Relaxed structures: Zr2TiN

Films of Zr2TiN were cut with (10-10) or (11-20) faces. Each has the bulk's composition, and bare surfaces. Indices refer to the conventional cell of the ordered crystal (P63/mmc). The in-plane lattice was held at the bulk's, and all atoms relaxed.

Zr2TiN (P63/mmc), relaxed in r2SCAN:
{"group": "P6_3/mmc", "cell": {"a": 3.203, "c": 15.131}, "sites": [["N", "2a", 0, 0, 0], ["Ti", "2d", "1/3", "2/3", 0.75], ["Zr", "4f", "1/3", "2/3", 0.0876]]}

Zr2TiN (P63/mmc), relaxed in r2SCAN+D3(BJ):
{"group": "P6_3/mmc", "cell": {"a": 3.188, "c": 15.043}, "sites": [["N", "2a", 0, 0, 0], ["Ti", "2d", "1/3", "2/3", 0.75], ["Zr", "4f", "1/3", "2/3", 0.0881]]}

The (10-10) surface of Zr2TiN (P63/mmc), 11.0 Å film, relaxed in r2SCAN:
32
Lattice="3.203 0 0 0 15.1308 0 0 0 23.0743" pbc="T T F"
Zr 0 1.792 6.73
Zr 0 5.773 6.73
Ti 0 11.348 6.92
N 1.601 0.399 7.229
N 1.601 7.167 7.229
Zr 0 8.586 8.061
Zr 0 14.11 8.061
Ti 0 3.783 8.891
Ti 1.601 11.348 9.043
Zr 1.601 1.352 9.365
Zr 1.601 6.214 9.365
N 0 0.008 10.134
N 0 7.557 10.134
Zr 1.601 8.875 10.965
Zr 1.601 13.821 10.965
Ti 1.601 3.783 11.286
Ti 0 11.348 11.788
Zr 0 1.31 12.11
Zr 0 6.256 12.11
N 1.601 7.574 12.94
N 1.601 15.123 12.94
Zr 0 8.917 13.709
Zr 0 13.779 13.709
Ti 0 3.783 14.032
Ti 1.601 11.348 14.184
Zr 1.601 1.021 15.013
Zr 1.601 6.544 15.013
N 0 7.964 15.845
N 0 14.732 15.845
Ti 1.601 3.783 16.154
Zr 1.601 9.358 16.345
Zr 1.601 13.338 16.345

The (10-10) surface of Zr2TiN (P63/mmc), 11.0 Å film, relaxed in PBEsol:
32
Lattice="3.1727 0 0 0 14.9983 0 0 0 23.0743" pbc="T T F"
Zr 0 1.791 6.743
Zr 0 5.708 6.743
Ti 0 11.249 7.107
N 1.586 0.39 7.236
N 1.586 7.109 7.236
Zr 0 8.471 8.074
Zr 0 14.026 8.074
Ti 0 3.75 8.887
Ti 1.586 11.249 9.2
Zr 1.586 1.34 9.355
Zr 1.586 6.159 9.355
N 0 0.007 10.14
N 0 7.492 10.14
Zr 1.586 8.783 10.992
Zr 1.586 13.715 10.992
Ti 1.586 3.75 11.246
Ti 0 11.249 11.828
Zr 0 1.284 12.083
Zr 0 6.215 12.083
N 1.586 7.506 12.934
N 1.586 14.991 12.934
Zr 0 8.839 13.719
Zr 0 13.658 13.719
Ti 0 3.75 13.874
Ti 1.586 11.249 14.188
Zr 1.586 0.972 15
Zr 1.586 6.527 15
N 0 7.89 15.838
N 0 14.608 15.838
Ti 1.586 3.75 15.967
Zr 1.586 9.29 16.332
Zr 1.586 13.207 16.332

The (10-10) surface of Zr2TiN (P63/mmc), 11.0 Å film, relaxed in r2SCAN+D3(BJ):
32
Lattice="3.1875 0 0 0 15.0432 0 0 0 23.0743" pbc="T T F"
Zr 0 1.797 6.733
Zr 0 5.725 6.733
Ti 0 11.282 6.937
N 1.594 0.398 7.234
N 1.594 7.124 7.234
Zr 0 8.54 8.064
Zr 0 14.025 8.064
Ti 0 3.761 8.898
Ti 1.594 11.282 9.061
Zr 1.594 1.345 9.369
Zr 1.594 6.176 9.369
N 0 0.005 10.137
N 0 7.516 10.137
Zr 1.594 8.833 10.967
Zr 1.594 13.732 10.967
Ti 1.594 3.761 11.281
Ti 0 11.282 11.793
Zr 0 1.311 12.107
Zr 0 6.211 12.107
N 1.594 7.527 12.937
N 1.594 15.038 12.937
Zr 0 8.867 13.705
Zr 0 13.698 13.705
Ti 0 3.761 14.013
Ti 1.594 11.282 14.176
Zr 1.594 1.018 15.01
Zr 1.594 6.504 15.01
N 0 7.919 15.84
N 0 14.646 15.84
Ti 1.594 3.761 16.138
Zr 1.594 9.318 16.341
Zr 1.594 13.246 16.341

The (11-20) surface of Zr2TiN (P63/mmc), 7.9 Å film, relaxed in r2SCAN:
40
Lattice="15.1308 0 0 0 5.5477 0 0 0 19.3451" pbc="T T F"
Zr 8.828 1.112 6.462
Zr 13.868 1.112 6.462
Zr 1.263 4.436 6.462
Zr 6.303 4.436 6.462
N 0 2.774 6.583
N 7.565 2.774 6.583
Ti 3.783 0.932 6.928
Ti 11.348 4.616 6.928
N 0 0 7.945
N 7.565 0 7.945
Ti 11.348 1.971 8.03
Ti 3.783 3.577 8.03
Zr 1.295 1.828 8.074
Zr 6.27 1.828 8.074
Zr 8.86 3.72 8.074
Zr 13.836 3.72 8.074
Zr 8.915 0.919 9.673
Zr 13.781 0.919 9.673
Ti 3.783 1.15 9.673
N 0 2.774 9.673
N 7.565 2.774 9.673
Ti 11.348 4.397 9.673
Zr 1.35 4.629 9.673
Zr 6.216 4.629 9.673
Zr 1.295 1.828 11.271
Zr 6.27 1.828 11.271
Ti 11.348 1.971 11.315
Ti 3.783 3.577 11.315
Zr 8.86 3.72 11.271
Zr 13.836 3.72 11.271
N 0 0 11.401
N 7.565 0 11.401
Ti 3.783 0.932 12.417
Ti 11.348 4.616 12.417
N 0 2.774 12.762
N 7.565 2.774 12.762
Zr 8.828 1.112 12.883
Zr 13.868 1.112 12.883
Zr 1.263 4.436 12.883
Zr 6.303 4.436 12.883

The (11-20) surface of Zr2TiN (P63/mmc), 7.9 Å film, relaxed in PBEsol:
40
Lattice="14.9983 0 0 0 5.4953 0 0 0 19.3451" pbc="T T F"
Zr 8.73 1.075 6.487
Zr 13.767 1.075 6.487
Zr 1.231 4.421 6.487
Zr 6.268 4.421 6.487
N 0 2.748 6.581
N 7.499 2.748 6.581
Ti 3.75 0.869 7.019
Ti 11.249 4.626 7.019
N 0 0 7.988
N 7.499 0 7.988
Ti 11.249 1.95 8.021
Ti 3.75 3.545 8.021
Zr 1.278 1.821 8.084
Zr 6.221 1.821 8.084
Zr 8.777 3.674 8.084
Zr 13.72 3.674 8.084
Zr 8.828 0.902 9.673
Zr 13.67 0.902 9.673
Ti 3.75 1.186 9.673
N 0 2.748 9.673
N 7.499 2.748 9.673
Ti 11.249 4.309 9.673
Zr 1.328 4.593 9.673
Zr 6.171 4.593 9.673
Zr 1.278 1.821 11.261
Zr 6.221 1.821 11.261
Ti 11.249 1.95 11.324
Ti 3.75 3.545 11.324
Zr 8.777 3.674 11.261
Zr 13.72 3.674 11.261
N 0 0 11.357
N 7.499 0 11.357
Ti 3.75 0.869 12.326
Ti 11.249 4.626 12.326
N 0 2.748 12.764
N 7.499 2.748 12.764
Zr 8.73 1.075 12.858
Zr 13.767 1.075 12.858
Zr 1.231 4.421 12.858
Zr 6.268 4.421 12.858

The (11-20) surface of Zr2TiN (P63/mmc), 7.9 Å film, relaxed in r2SCAN+D3(BJ):
40
Lattice="15.0432 0 0 0 5.5209 0 0 0 19.3451" pbc="T T F"
Zr 8.788 1.104 6.46
Zr 13.777 1.104 6.46
Zr 1.266 4.417 6.46
Zr 6.256 4.417 6.46
N 0 2.76 6.581
N 7.522 2.76 6.581
Ti 3.761 0.943 6.921
Ti 11.282 4.578 6.921
N 0 0 7.946
N 7.522 0 7.946
Ti 11.282 1.947 8.028
Ti 3.761 3.574 8.028
Zr 1.292 1.82 8.075
Zr 6.23 1.82 8.075
Zr 8.813 3.701 8.075
Zr 13.751 3.701 8.075
Zr 8.874 0.914 9.673
Zr 13.691 0.914 9.673
Ti 3.761 1.154 9.673
N 0 2.76 9.673
N 7.522 2.76 9.673
Ti 11.282 4.366 9.673
Zr 1.352 4.607 9.673
Zr 6.17 4.607 9.673
Zr 1.292 1.82 11.27
Zr 6.23 1.82 11.27
Ti 11.282 1.947 11.317
Ti 3.761 3.574 11.317
Zr 8.813 3.701 11.27
Zr 13.751 3.701 11.27
N 0 0 11.399
N 7.522 0 11.399
Ti 3.761 0.943 12.424
Ti 11.282 4.578 12.424
N 0 2.76 12.765
N 7.522 2.76 12.765
Zr 8.788 1.104 12.885
Zr 13.777 1.104 12.885
Zr 1.266 4.417 12.885
Zr 6.256 4.417 12.885
